Relaxed structures: BaSrAg2Au2Sn2Se8

Biaxial strain was applied to BaSrAg2Au2Sn2Se8 in the (001) plane. Positive strain is tensile. Indices refer to the conventional cell of the ordered crystal (P2). The atoms and the rest of the lattice relaxed, so that the only stress is the imposed one.

BaSrAg2Au2Sn2Se8 (P2), -2% biaxial strain in the (001) plane, relaxed in HSE06 (VASP):
{"group": "P2", "cell": {"a": 6.873, "b": 8.089, "c": 8.297, "beta": 93.07}, "sites": [["Ag", "1a", 0, 0.0058, 0], ["Ag", "1d", 0.5, 0.509, 0.5], ["Au", "1a", 0, 0.6396, 0], ["Au", "1d", 0.5, 0.1402, 0.5], ["Ba", "1c", 0.5, 0.3287, 0], ["Se", "2e", 0.2021, 0.1397, 0.3274], ["Se", "2e", 0.2105, 0.5197, 0.6756], ["Se", "2e", 0.2839, 0.0075, 0.818], ["Se", "2e", 0.2927, 0.648, 0.1787], ["Sn", "1b", 0, 0.3293, 0.5], ["Sn", "1c", 0.5, 0.827, 0], ["Sr", "1b", 0, 0.8299, 0.5]]}

BaSrAg2Au2Sn2Se8 (P2), -2% biaxial strain in the (001) plane, relaxed in PBEsol (VASP):
{"group": "P2", "cell": {"a": 6.831, "b": 8.061, "c": 7.815, "beta": 92.52}, "sites": [["Ag", "1a", 0, 0.999, 0], ["Ag", "1d", 0.5, 0.4999, 0.5], ["Au", "1a", 0, 0.6441, 0], ["Au", "1d", 0.5, 0.1453, 0.5], ["Ba", "1c", 0.5, 0.3285, 0], ["Se", "2e", 0.2048, 0.14, 0.3119], ["Se", "2e", 0.2111, 0.5214, 0.6882], ["Se", "2e", 0.2835, 0.0088, 0.8045], ["Se", "2e", 0.2894, 0.6483, 0.1949], ["Sn", "1b", 0, 0.3294, 0.5], ["Sn", "1c", 0.5, 0.8267, 0], ["Sr", "1b", 0, 0.8296, 0.5]]}

BaSrAg2Au2Sn2Se8 (P2), -2% biaxial strain in the (001) plane, relaxed in r2SCAN (VASP):
{"group": "P2", "cell": {"a": 6.895, "b": 8.129, "c": 8.11, "beta": 93.01}, "sites": [["Ag", "1a", 0, 0.0006, 0], ["Ag", "1d", 0.5, 0.5029, 0.5], ["Au", "1a", 0, 0.6438, 0], ["Au", "1d", 0.5, 0.1453, 0.5], ["Ba", "1c", 0.5, 0.3283, 0], ["Se", "2e", 0.2037, 0.1416, 0.3213], ["Se", "2e", 0.2113, 0.519, 0.6799], ["Se", "2e", 0.2831, 0.0061, 0.8129], ["Se", "2e", 0.2908, 0.6498, 0.1852], ["Sn", "1b", 0, 0.3293, 0.5], ["Sn", "1c", 0.5, 0.8266, 0], ["Sr", "1b", 0, 0.8296, 0.5]]}

BaSrAg2Au2Sn2Se8 (P2), -1% biaxial strain in the (001) plane, relaxed in HSE06 (VASP):
{"group": "P2", "cell": {"a": 6.944, "b": 8.172, "c": 8.169, "beta": 93.38}, "sites": [["Ag", "1a", 0, 0.0041, 0], ["Ag", "1d", 0.5, 0.5073, 0.5], ["Au", "1a", 0, 0.6426, 0], ["Au", "1d", 0.5, 0.1434, 0.5], ["Ba", "1c", 0.5, 0.3282, 0], ["Se", "2e", 0.2016, 0.1412, 0.3267], ["Se", "2e", 0.2109, 0.5182, 0.6765], ["Se", "2e", 0.2835, 0.0059, 0.8169], ["Se", "2e", 0.2935, 0.649, 0.1794], ["Sn", "1b", 0, 0.3291, 0.5], ["Sn", "1c", 0.5, 0.8265, 0], ["Sr", "1b", 0, 0.8296, 0.5]]}

BaSrAg2Au2Sn2Se8 (P2), -1% biaxial strain in the (001) plane, relaxed in PBEsol (VASP):
{"group": "P2", "cell": {"a": 6.901, "b": 8.143, "c": 7.682, "beta": 92.65}, "sites": [["Ag", "1a", 0, 0.9975, 0], ["Ag", "1d", 0.5, 0.4982, 0.5], ["Au", "1a", 0, 0.6472, 0], ["Au", "1d", 0.5, 0.1482, 0.5], ["Ba", "1c", 0.5, 0.3277, 0], ["Se", "2e", 0.2047, 0.1414, 0.3106], ["Se", "2e", 0.211, 0.5201, 0.6894], ["Se", "2e", 0.2838, 0.0074, 0.8029], ["Se", "2e", 0.2898, 0.6494, 0.1963], ["Sn", "1b", 0, 0.3291, 0.5], ["Sn", "1c", 0.5, 0.8263, 0], ["Sr", "1b", 0, 0.8287, 0.5]]}

BaSrAg2Au2Sn2Se8 (P2), -1% biaxial strain in the (001) plane, relaxed in r2SCAN (VASP):
{"group": "P2", "cell": {"a": 6.965, "b": 8.212, "c": 7.979, "beta": 93.25}, "sites": [["Ag", "1a", 0, 0.9995, 0], ["Ag", "1d", 0.5, 0.5014, 0.5], ["Au", "1a", 0, 0.6472, 0], ["Au", "1d", 0.5, 0.1485, 0.5], ["Ba", "1c", 0.5, 0.3274, 0], ["Se", "2e", 0.2033, 0.1429, 0.3205], ["Se", "2e", 0.2115, 0.5174, 0.6809], ["Se", "2e", 0.283, 0.0046, 0.8117], ["Se", "2e", 0.2914, 0.6508, 0.1862], ["Sn", "1b", 0, 0.329, 0.5], ["Sn", "1c", 0.5, 0.8261, 0], ["Sr", "1b", 0, 0.8288, 0.5]]}

BaSrAg2Au2Sn2Se8 (P2), +1% biaxial strain in the (001) plane, relaxed in HSE06 (VASP):
{"group": "P2", "cell": {"a": 7.084, "b": 8.337, "c": 7.9, "beta": 93.89}, "sites": [["Ag", "1a", 0, 0.0012, 0], ["Ag", "1d", 0.5, 0.5038, 0.5], ["Au", "1a", 0, 0.6489, 0], ["Au", "1d", 0.5, 0.1497, 0.5], ["Ba", "1c", 0.5, 0.3266, 0], ["Se", "2e", 0.2011, 0.1445, 0.3248], ["Se", "2e", 0.2116, 0.5149, 0.6788], ["Se", "2e", 0.2832, 0.0026, 0.8141], ["Se", "2e", 0.2943, 0.6514, 0.1816], ["Sn", "1b", 0, 0.3286, 0.5], ["Sn", "1c", 0.5, 0.8255, 0], ["Sr", "1b", 0, 0.8281, 0.5]]}

BaSrAg2Au2Sn2Se8 (P2), +1% biaxial strain in the (001) plane, relaxed in PBEsol (VASP):
{"group": "P2", "cell": {"a": 7.04, "b": 8.307, "c": 7.434, "beta": 93.04}, "sites": [["Ag", "1a", 0, 0.9949, 0], ["Ag", "1d", 0.5, 0.4953, 0.5], ["Au", "1a", 0, 0.6526, 0], ["Au", "1d", 0.5, 0.153, 0.5], ["Ba", "1c", 0.5, 0.3258, 0], ["Se", "2e", 0.2041, 0.1447, 0.3083], ["Se", "2e", 0.2115, 0.5171, 0.6917], ["Se", "2e", 0.2838, 0.0043, 0.8001], ["Se", "2e", 0.2909, 0.6523, 0.1988], ["Sn", "1b", 0, 0.3288, 0.5], ["Sn", "1c", 0.5, 0.8257, 0], ["Sr", "1b", 0, 0.8265, 0.5]]}

BaSrAg2Au2Sn2Se8 (P2), +1% biaxial strain in the (001) plane, relaxed in r2SCAN (VASP):
{"group": "P2", "cell": {"a": 7.106, "b": 8.378, "c": 7.729, "beta": 93.75}, "sites": [["Ag", "1a", 0, 0.9966, 0], ["Ag", "1d", 0.5, 0.4986, 0.5], ["Au", "1a", 0, 0.6532, 0], ["Au", "1d", 0.5, 0.1545, 0.5], ["Ba", "1c", 0.5, 0.3255, 0], ["Se", "2e", 0.2027, 0.1462, 0.3185], ["Se", "2e", 0.212, 0.5143, 0.683], ["Se", "2e", 0.2828, 0.0015, 0.8091], ["Se", "2e", 0.2925, 0.6533, 0.1883], ["Sn", "1b", 0, 0.3285, 0.5], ["Sn", "1c", 0.5, 0.8253, 0], ["Sr", "1b", 0, 0.8266, 0.5]]}

BaSrAg2Au2Sn2Se8 (P2), +2% biaxial strain in the (001) plane, relaxed in HSE06 (VASP):
{"group": "P2", "cell": {"a": 7.155, "b": 8.419, "c": 7.776, "beta": 94.18}, "sites": [["Ag", "1a", 0, 0.0001, 0], ["Ag", "1d", 0.5, 0.503, 0.5], ["Au", "1a", 0, 0.6516, 0], ["Au", "1d", 0.5, 0.1526, 0.5], ["Ba", "1c", 0.5, 0.3257, 0], ["Se", "2e", 0.2009, 0.1463, 0.3237], ["Se", "2e", 0.2119, 0.5131, 0.68], ["Se", "2e", 0.283, 0.0009, 0.8127], ["Se", "2e", 0.2949, 0.6527, 0.1827], ["Sn", "1b", 0, 0.3283, 0.5], ["Sn", "1c", 0.5, 0.825, 0], ["Sr", "1b", 0, 0.8271, 0.5]]}

BaSrAg2Au2Sn2Se8 (P2), +2% biaxial strain in the (001) plane, relaxed in PBEsol (VASP):
{"group": "P2", "cell": {"a": 7.11, "b": 8.39, "c": 7.317, "beta": 93.2}, "sites": [["Ag", "1a", 0, 0.9938, 0], ["Ag", "1d", 0.5, 0.4942, 0.5], ["Au", "1a", 0, 0.6551, 0], ["Au", "1d", 0.5, 0.1552, 0.5], ["Ba", "1c", 0.5, 0.3246, 0], ["Se", "2e", 0.204, 0.1466, 0.3071], ["Se", "2e", 0.2115, 0.5156, 0.6928], ["Se", "2e", 0.2839, 0.0028, 0.7987], ["Se", "2e", 0.2913, 0.6538, 0.2], ["Sn", "1b", 0, 0.3287, 0.5], ["Sn", "1c", 0.5, 0.8255, 0], ["Sr", "1b", 0, 0.8249, 0.5]]}

BaSrAg2Au2Sn2Se8 (P2), +2% biaxial strain in the (001) plane, relaxed in r2SCAN (VASP):
{"group": "P2", "cell": {"a": 7.177, "b": 8.461, "c": 7.61, "beta": 93.97}, "sites": [["Ag", "1a", 0, 0.9957, 0], ["Ag", "1d", 0.5, 0.4976, 0.5], ["Au", "1a", 0, 0.6562, 0], ["Au", "1d", 0.5, 0.1573, 0.5], ["Ba", "1c", 0.5, 0.3243, 0], ["Se", "2e", 0.2027, 0.1479, 0.3174], ["Se", "2e", 0.2121, 0.5125, 0.6841], ["Se", "2e", 0.2828, 0.9999, 0.8077], ["Se", "2e", 0.2928, 0.6547, 0.1894], ["Sn", "1b", 0, 0.3282, 0.5], ["Sn", "1c", 0.5, 0.825, 0], ["Sr", "1b", 0, 0.825, 0.5]]}

BaSrAg2Au2Sn2Se8 (P2), +2% biaxial strain in the (001) plane, other dimensions held, relaxed in HSE06 (VASP):
{"group": "P2", "cell": {"a": 7.154, "b": 8.419, "c": 8.033, "beta": 93.73}, "sites": [["Ag", "1a", 0, 0.9993, 0], ["Ag", "1d", 0.5, 0.5034, 0.5], ["Au", "1a", 0, 0.65, 0], ["Au", "1d", 0.5, 0.1511, 0.5], ["Ba", "1c", 0.5, 0.3271, 0], ["Se", "2e", 0.2018, 0.1442, 0.3308], ["Se", "2e", 0.2118, 0.5149, 0.6737], ["Se", "2e", 0.2833, 0.0028, 0.8194], ["Se", "2e", 0.2939, 0.6504, 0.1754], ["Sn", "1b", 0, 0.3292, 0.5], ["Sn", "1c", 0.5, 0.8259, 0], ["Sr", "1b", 0, 0.8289, 0.5]]}

BaSrAg2Au2Sn2Se8 (P2), +2% biaxial strain in the (001) plane, other dimensions held, relaxed in PBEsol (VASP):
{"group": "P2", "cell": {"a": 7.11, "b": 8.39, "c": 7.554, "beta": 92.89}, "sites": [["Ag", "1a", 0, 0.9942, 0], ["Ag", "1d", 0.5, 0.4955, 0.5], ["Au", "1a", 0, 0.6543, 0], ["Au", "1d", 0.5, 0.155, 0.5], ["Ba", "1c", 0.5, 0.3257, 0], ["Se", "2e", 0.2054, 0.145, 0.3143], ["Se", "2e", 0.2122, 0.5162, 0.6866], ["Se", "2e", 0.2831, 0.0037, 0.8055], ["Se", "2e", 0.2899, 0.6517, 0.1926], ["Sn", "1b", 0, 0.3292, 0.5], ["Sn", "1c", 0.5, 0.826, 0], ["Sr", "1b", 0, 0.8264, 0.5]]}

BaSrAg2Au2Sn2Se8 (P2), +2% biaxial strain in the (001) plane, other dimensions held, relaxed in r2SCAN (VASP):
{"group": "P2", "cell": {"a": 7.176, "b": 8.461, "c": 7.854, "beta": 93.58}, "sites": [["Ag", "1a", 0, 0.995, 0], ["Ag", "1d", 0.5, 0.4979, 0.5], ["Au", "1a", 0, 0.6544, 0], ["Au", "1d", 0.5, 0.1558, 0.5], ["Ba", "1c", 0.5, 0.3259, 0], ["Se", "2e", 0.2037, 0.1462, 0.3242], ["Se", "2e", 0.2124, 0.5139, 0.6782], ["Se", "2e", 0.2825, 0.0015, 0.8142], ["Se", "2e", 0.2918, 0.6528, 0.1825], ["Sn", "1b", 0, 0.329, 0.5], ["Sn", "1c", 0.5, 0.8258, 0], ["Sr", "1b", 0, 0.8271, 0.5]]}
